Computed properties of Cu4SnO5 (I4/m)

Cu4SnO5 was derived from Cd4ZnO5 (I4) by replacing Zn by Sn, then replacing Cd by Cu.

Method
r2SCAN: meta-GGA DFT (VASP), gave the structure
PBEsol: plane-wave DFT (VASP), relaxed for itself
MACE-MPA-0: machine-learned potential, relaxed for itself

Computing times, on virtual CPUs of a shared Intel Xeon server
Method | k-points | One run
r2SCAN (VASP) | 7×7×7 | not given
r2SCAN (GPAW) | 7×7×7 | 5.5 min on 8 CPUs
PBEsol (VASP) | 7×7×7 | not given
MS2 (GPAW) | 7×7×7 | 6.1 min on 8 CPUs
HSE06 (VASP) | 4×4×4 | not given
MACE-MPA-0 | n/a | under 1 s on 1 CPU
One run is the wall time to compute the 10-atom cell from scratch, at fixed geometry with those k-points, plus any analysis of its bands, orbitals and charges, which differs between methods.

A machine-learned potential finds that this structure, once disturbed, distorts and gains at least 79 meV per atom. The density of states is a broadened average over interpolated bands, and can be 20% or more from the value at the Fermi level itself.

Properties
Property | r2SCAN | PBEsol | MACE-MPA-0
Formation energy (eV/atom) | −0.836 | −0.725 | −0.805
Volume per atom (Å³) | 10.74 | 10.62 | 11.18
Bulk modulus (GPa) | n/a | n/a | 108
Density of states at E_F (states/eV per atom) | 0.52 | 0.51 | n/a

It has no band gap in r2SCAN, and the states at the Fermi level are mainly Cu d.

Stability
At 0 K, MACE-MPA-0 finds it unstable, with imaginary vibration at the zone centre (down to 152i cm⁻¹).

Structure
The crystal is tetragonal (I4/m). Its primitive cell in JSON:
{"lattice_angstrom": [[-3.6312, 3.6312, 2.0356], [3.6312, -3.6312, 2.0356], [3.6312, 3.6312, -2.0356]], "species": ["O", "O", "O", "O", "O", "Sn", "Cu", "Cu", "Cu", "Cu"], "fractional": [[0.9973, 0.9973, 0.0], [0.5529, 0.7774, 0.3357], [0.2172, 0.5529, 0.7756], [0.4417, 0.2172, 0.6643], [0.7774, 0.4417, 0.2244], [0.4973, 0.4973, 0.0], [0.0899, 0.3011, 0.3965], [0.6934, 0.0899, 0.7888], [0.9047, 0.6934, 0.6035], [0.3011, 0.9047, 0.2112]]}